Computed properties of Bi3SbSn4O14 (R-3m)

This crystal was built from Bi2Sn2O7 (Fd-3m) by replacing 25% of the Bi by Sb in an ordered pattern.

PBE: plane-wave DFT (Quantum ESPRESSO), gave the structure
PBE0@PBE: hybrid DFT (GPAW), at the PBE geometry
SevenNet-0: machine-learned potential, relaxed for itself

Computing times, on virtual CPUs of a shared server
Method | k-points | One run
PBE (Quantum ESPRESSO) | 3×3×3 | 5.1 min on 8 CPUs
LAK (VASP) | 3×3×3 | not given
PBE0@PBE (GPAW) | 2×2×2 | not given
SevenNet-0 | n/a | under 1 s on 1 CPU
One run is the wall time to compute the 22-atom cell from scratch, at fixed geometry with those k-points, plus any analysis of its bands, orbitals and charges, which differs between methods.

A machine-learned potential finds that this structure, once disturbed, distorts and gains at least 30 meV per atom. Spin-orbit coupling is left out of the properties listed below, though the crystal holds Bi.

Property | Method and value
Band gap (eV) | PBE gives 2.25, PBE0@PBE gives 3.97
Formation energy (eV/atom) | PBE gives −1.380, SevenNet-0 gives −1.496
Volume per atom (Å³) | PBE gives 14.03, SevenNet-0 gives 13.94
Bulk modulus (GPa) | SevenNet-0 gives 154

In PBE the gap is indirect; the valence edge is mainly O p and Sb s; the conduction edge is mainly Bi p and O s.

At 0 K, SevenNet-0 finds it unstable, with imaginary vibration at the zone centre (down to 137i cm⁻¹).

data_Bi3SbSn4O14
_symmetry_space_group_name_H-M 'R-3m'
_symmetry_Int_Tables_number 166
_cell_length_a 7.589
_cell_length_b 7.589
_cell_length_c 18.56
_cell_angle_alpha 90
_cell_angle_beta 90
_cell_angle_gamma 120
loop_
_atom_site_label
_atom_site_fract_x
_atom_site_fract_y
_atom_site_fract_z
O1 0 0 0.1214
O2 0.0558 0.5279 0.1111
O3 0.3897 0.1948 0.0271
Sn1 0 0 0.5
Sn2 0 0.5 0
Sb1 0 0 0
Bi1 0 0.5 0.5

Sn has 6 O at 2.09 to 2.10 Å; Bi has 8 O at 2.35 to 2.62 Å; Sb has 8 O at 2.25 to 2.61 Å.